Relaxed structures from a DFT study of InAs (F-43m) with Ge on 6.25% of the In sites (1.1×10²¹ cm⁻³); periodic array of neutral dopants, at the undoped r2SCAN+rVV10 lattice

They can include metastable forms, forms that only their symmetry keeps from distorting, and reference structures, such as a clean host or a free molecule. Many lattices were held, and may come from another functional.

A doped cell (GeIn15As16), relaxed in r2SCAN on the undoped crystal's lattice:
{"group": "I-43m", "cell": {"a": 12.165}, "sites": [["As", "8c", 0.1203, 0.1203, 0.1203], ["As", "24g", 0.1243, 0.3741, 0.3741], ["Ge", "2a", 0, 0, 0], ["In", "6b", 0, 0, 0.5], ["In", "24g", 0.0013, 0.2487, 0.7513]]}
